Computed properties of Ti4MoGa (P4/mcc)

Ti4MoGa was derived from Hf4FeGa (P4/mcc) by replacing Fe by Mo, then replacing Hf by Ti.

How was it computed?
Structure relaxed by r2SCAN in our DFT code. Relaxed separately: the hybrid HSE06 (our DFT code), PBEsol (our DFT code) and the machine-learned potential MACE-MPA-0.

Computing times, on virtual CPUs of a shared AMD EPYC server
Method | k-points | One run
r2SCAN (our DFT code) | 5×5×6 | 50 s on 1 CPU
PBEsol (our DFT code) | 5×5×6 | 27 s on 1 CPU
r2SCAN+rVV10 (VASP) | 5×5×6 | not given
OFR2 (VASP) | 5×5×6 | not given
HSE06 (our DFT code) | 5×5×6 | 45 s on 6 CPUs
MACE-MPA-0 | n/a | under 1 s on 1 CPU
One run is the wall time to compute the 12-atom cell from scratch, at fixed geometry with those k-points, plus any analysis of its bands, orbitals and charges, which differs between methods.

HSE06 tends to make a metal's bands too wide and its moments too large, so a GGA is often nearer to measurement. The density of states is a broadened average over interpolated bands, and can be 20% or more from the value at the Fermi level itself.

Where are the atoms?
The crystal is tetragonal (P4/mcc). Its primitive cell in extended XYZ format, in Å:
12
Lattice="6.3133 0 0 0 6.3133 0 0 0 5.0926" pbc="T T T"
Mo 0 0 1.273
Mo 0 0 3.819
Ga 3.157 3.157 1.273
Ga 3.157 3.157 3.819
Ti 0.979 2.183 0
Ti 5.334 4.13 0
Ti 4.13 0.979 0
Ti 2.183 5.334 0
Ti 0.979 4.13 2.546
Ti 5.334 2.183 2.546
Ti 4.13 5.334 2.546
Ti 2.183 0.979 2.546

What does the calculation predict?
Property | Method and value
Formation energy (eV/atom) | r2SCAN gives −0.066, HSE06 gives −0.015, PBEsol gives −0.069, MACE-MPA-0 gives −0.042
Volume per atom (Å³) | r2SCAN gives 16.92, HSE06 gives 16.79, PBEsol gives 16.52, MACE-MPA-0 gives 17.10
Bulk modulus (GPa) | r2SCAN gives 130, HSE06 gives 137, PBEsol gives 132
Density of states within 0.4 eV of E_F (states/eV per atom) | r2SCAN gives 1.17, HSE06 gives 0.81, PBEsol gives 1.23
Shear modulus (GPa) | r2SCAN gives 36, HSE06 gives 41, PBEsol gives 35
Debye temperature from elasticity (K) | r2SCAN gives 323, HSE06 gives 345, PBEsol gives 320

It has no band gap in r2SCAN, and the states at the Fermi level are mainly Ti d. It has none in HSE06 either.

What is known of its stability?
At 0 K, PBEsol finds it unstable, with imaginary vibration at the zone centre (down to 48i cm⁻¹).